Relaxed structures: YMoN3

Films of YMoN3 were cut with (010) or (110) faces. Each has the bulk's composition, and bare surfaces. Indices refer to the conventional cell of the ordered crystal (Pmc21). The in-plane lattice was held at the bulk's, and all atoms relaxed.

YMoN3 (Pmc21), relaxed in PBEsol:
{"group": "Pmc2_1", "cell": {"a": 3.535, "b": 5.903, "c": 6.066}, "sites": [["Mo", "2b", 0.5, 0.3079, 0.4692], ["N", "2a", 0, 0.2282, 0.3668], ["N", "2b", 0.5, 0.1032, 0.7001], ["N", "2b", 0.5, 0.4149, 0.0875], ["Y", "2a", 0, 0.153, 0.9967]]}

YMoN3 (Pmc21), relaxed in r2SCAN:
{"group": "Pmc2_1", "cell": {"a": 3.534, "b": 5.966, "c": 6.174}, "sites": [["Mo", "2b", 0.5, 0.3072, 0.4723], ["N", "2a", 0, 0.2269, 0.3671], ["N", "2b", 0.5, 0.1079, 0.7001], ["N", "2b", 0.5, 0.417, 0.0815], ["Y", "2a", 0, 0.1539, 0.9993]]}

YMoN3 (Pmc21), relaxed in r2SCAN+D3(BJ):
{"group": "Pmc2_1", "cell": {"a": 3.533, "b": 5.938, "c": 6.125}, "sites": [["Mo", "2b", 0.5, 0.3074, 0.4716], ["N", "2a", 0, 0.2276, 0.3671], ["N", "2b", 0.5, 0.1062, 0.7004], ["N", "2b", 0.5, 0.4165, 0.0836], ["Y", "2a", 0, 0.1542, 0.9977]]}

The (010) surface of YMoN3 (Pmc21), 11.8 Å film, relaxed in HSE06:
20
Lattice="6.1565 0 0 0 3.5244 0 0 0 23.5883" pbc="T T F"
N 1.546 1.762 6.627
N 3.92 0 6.946
Y 0.073 0 7.226
Mo 3.134 1.762 7.417
N 5.644 1.762 8.545
N 2.706 1.762 9.169
Mo 0.208 1.762 10.157
N 0.882 0 10.498
Y 3.17 0 10.69
N 4.94 1.762 11.265
N 1.861 1.762 12.323
Y 0.092 0 12.898
N 3.96 0 13.09
Mo 3.286 1.762 13.432
N 5.784 1.762 14.419
N 2.566 1.762 15.044
Mo 0.056 1.762 16.171
Y 3.151 0 16.363
N 0.842 0 16.642
N 4.624 1.762 16.962

The (010) surface of YMoN3 (Pmc21), 11.8 Å film, relaxed in PBEsol:
20
Lattice="6.0665 0 0 0 3.5352 0 0 0 23.5883" pbc="T T F"
N 1.522 1.768 6.646
N 3.871 0 6.971
Y 0.095 0 7.256
Mo 3.122 1.768 7.464
N 5.512 1.768 8.547
N 2.625 1.768 9.221
Mo 0.225 1.768 10.159
N 0.873 0 10.495
Y 3.14 0 10.72
N 4.855 1.768 11.298
N 1.822 1.768 12.291
Y 0.107 0 12.868
N 3.907 0 13.093
Mo 3.258 1.768 13.429
N 5.658 1.768 14.367
N 2.478 1.768 15.041
Mo 0.088 1.768 16.124
Y 3.128 0 16.332
N 0.838 0 16.618
N 4.555 1.768 16.943

The (010) surface of YMoN3 (Pmc21), 11.8 Å film, relaxed in r2SCAN:
20
Lattice="6.1741 0 0 0 3.534 0 0 0 23.5883" pbc="T T F"
N 1.548 1.767 6.601
N 3.937 0 6.91
Y 0.079 0 7.192
Mo 3.155 1.767 7.396
N 5.646 1.767 8.517
N 2.719 1.767 9.163
Mo 0.204 1.767 10.14
N 0.886 0 10.484
Y 3.181 0 10.689
N 4.943 1.767 11.26
N 1.856 1.767 12.328
Y 0.094 0 12.899
N 3.973 0 13.104
Mo 3.291 1.767 13.449
N 5.806 1.767 14.425
N 2.559 1.767 15.072
Mo 0.068 1.767 16.192
Y 3.166 0 16.396
N 0.85 0 16.678
N 4.635 1.767 16.987

The (010) surface of YMoN3 (Pmc21), 11.8 Å film, relaxed in r2SCAN+D3(BJ):
20
Lattice="6.1246 0 0 0 3.5334 0 0 0 23.5883" pbc="T T F"
N 1.536 1.767 6.608
N 3.908 0 6.927
Y 0.087 0 7.212
Mo 3.135 1.767 7.416
N 5.585 1.767 8.53
N 2.68 1.767 9.177
Mo 0.208 1.767 10.145
N 0.879 0 10.484
Y 3.165 0 10.698
N 4.904 1.767 11.275
N 1.841 1.767 12.313
Y 0.102 0 12.89
N 3.942 0 13.105
Mo 3.271 1.767 13.444
N 5.742 1.767 14.411
N 2.523 1.767 15.059
Mo 0.073 1.767 16.172
Y 3.149 0 16.376
N 0.846 0 16.661
N 4.598 1.767 16.98

The (110) surface of YMoN3 (Pmc21), 12.1 Å film, relaxed in HSE06:
40
Lattice="6.1565 0 0 0 6.8999 0 0 0 24.506" pbc="T T F"
N 2.829 6.484 6.118
N 0.671 4.059 7.037
Mo 3.538 0.685 7.245
N 5.42 1.27 7.151
Y 2.886 4.377 7.359
N 2.417 2.034 7.858
Mo 0.129 2.66 8.055
Y 6.13 5.853 8.305
N 3.874 6.182 8.482
N 4.956 3.6 8.945
N 1.832 4.698 9.554
N 0.727 1.989 9.944
Mo 3.243 5.7 10.25
Y 2.996 2.465 10.253
N 5.593 6.249 10.517
N 2.575 0.212 11.041
Y 6.094 3.96 11.142
Mo 0.109 0.807 11.276
N 3.847 4.376 11.451
N 4.89 1.809 11.945
N 1.812 2.884 12.561
N 0.769 0.317 13.055
Mo 3.187 3.886 13.23
Y 3.015 0.733 13.364
N 5.653 4.481 13.465
N 2.515 5.344 13.989
Y 6.075 2.228 14.253
Mo 0.164 5.893 14.256
N 3.806 2.704 14.562
N 4.91 6.895 14.952
N 1.878 1.093 15.561
N 0.796 5.411 16.024
Y 3.052 5.74 16.201
Mo 3.207 2.033 16.451
N 5.496 2.659 16.647
Y 5.964 0.316 17.147
Mo 0.46 4.008 17.261
N 2.342 3.423 17.355
N 3.75 0.634 17.469
N 5.908 5.109 18.388

The (110) surface of YMoN3 (Pmc21), 12.1 Å film, relaxed in PBEsol:
40
Lattice="6.0665 0 0 0 6.8809 0 0 0 24.506" pbc="T T F"
N 2.727 6.438 6.146
N 0.662 4.094 6.995
N 5.322 1.297 7.085
Mo 3.46 0.705 7.244
Y 2.884 4.379 7.382
N 2.317 2.059 7.873
Mo 0.149 2.667 8.01
Y 0.014 5.867 8.296
N 3.838 6.207 8.484
N 4.874 3.616 8.957
N 1.811 4.685 9.528
N 0.707 1.998 9.912
Y 2.975 2.475 10.269
Mo 3.218 5.707 10.257
N 5.501 6.225 10.505
N 2.476 0.239 11.053
Y 6.028 3.952 11.128
Mo 0.151 0.807 11.259
N 3.8 4.374 11.445
N 4.831 1.821 11.982
N 1.798 2.859 12.524
N 0.766 0.306 13.061
Mo 3.184 3.873 13.247
Y 2.995 0.728 13.378
N 5.509 4.441 13.453
N 2.468 5.336 14.001
Y 6.009 2.205 14.237
Mo 0.185 5.854 14.249
N 3.741 2.682 14.594
N 4.844 6.876 14.978
N 1.841 1.065 15.549
N 0.804 5.354 16.022
Y 3.047 5.694 16.21
Mo 3.182 2.013 16.496
N 5.351 2.621 16.633
Y 5.917 0.301 17.124
Mo 0.427 3.975 17.262
N 2.289 3.383 17.421
N 3.695 0.586 17.511
N 5.76 5.123 18.36

The (110) surface of YMoN3 (Pmc21), 12.1 Å film, relaxed in r2SCAN:
40
Lattice="6.1741 0 0 0 6.9342 0 0 0 24.506" pbc="T T F"
N 2.786 6.482 6.127
N 0.663 4.078 7.022
N 5.431 1.252 7.127
Mo 3.537 0.671 7.235
Y 2.894 4.382 7.349
N 2.42 2.032 7.851
Mo 0.115 2.662 8.044
Y 0 5.906 8.274
N 3.906 6.196 8.47
N 4.943 3.585 8.941
N 1.836 4.719 9.543
N 0.734 2.001 9.93
Mo 3.258 5.727 10.242
Y 3.016 2.472 10.253
N 5.629 6.27 10.503
N 2.581 0.221 11.039
Y 6.122 3.982 11.139
Mo 0.123 0.807 11.271
N 3.868 4.398 11.445
N 4.907 1.817 11.951
N 1.82 2.9 12.555
N 0.781 0.319 13.061
Mo 3.21 3.909 13.235
Y 3.035 0.735 13.367
N 5.668 4.495 13.467
N 2.542 5.38 14.003
Y 6.103 2.245 14.253
Mo 0.171 5.923 14.264
N 3.821 2.716 14.576
N 4.923 6.931 14.963
N 1.856 1.132 15.565
N 0.819 5.455 16.036
Y 3.087 5.745 16.232
Mo 3.202 2.054 16.462
N 5.507 2.685 16.655
Y 5.981 0.334 17.157
Mo 0.45 4.046 17.271
N 2.344 3.464 17.379
N 3.75 0.638 17.484
N 5.873 5.169 18.379

The (110) surface of YMoN3 (Pmc21), 12.1 Å film, relaxed in r2SCAN+D3(BJ):
40
Lattice="6.1246 0 0 0 6.9102 0 0 0 24.506" pbc="T T F"
N 2.731 6.463 6.141
N 0.644 4.095 7.021
N 5.387 1.263 7.105
Mo 3.497 0.68 7.232
Y 2.887 4.371 7.357
N 2.373 2.033 7.854
Mo 0.111 2.671 8.034
Y 0.033 5.946 8.272
N 3.891 6.192 8.467
N 4.883 3.562 8.951
N 1.829 4.707 9.536
N 0.723 1.991 9.924
Mo 3.247 5.715 10.244
Y 3.002 2.467 10.259
N 5.581 6.251 10.5
N 2.551 0.223 11.041
Y 6.086 3.973 11.136
Mo 0.132 0.807 11.27
N 3.842 4.39 11.447
N 4.87 1.816 11.964
N 1.808 2.884 12.542
N 0.78 0.31 13.059
Mo 3.194 3.893 13.236
Y 3.023 0.727 13.37
N 5.613 4.477 13.465
N 2.519 5.36 14.006
Y 6.064 2.233 14.247
Mo 0.185 5.895 14.262
N 3.785 2.709 14.582
N 4.892 6.903 14.97
N 1.821 1.138 15.555
N 0.828 5.418 16.039
Y 3.095 5.664 16.234
Mo 3.173 2.029 16.472
N 5.435 2.667 16.652
Y 5.949 0.329 17.149
Mo 0.435 4.02 17.273
N 2.325 3.437 17.401
N 3.706 0.605 17.485
N 5.794 5.147 18.365
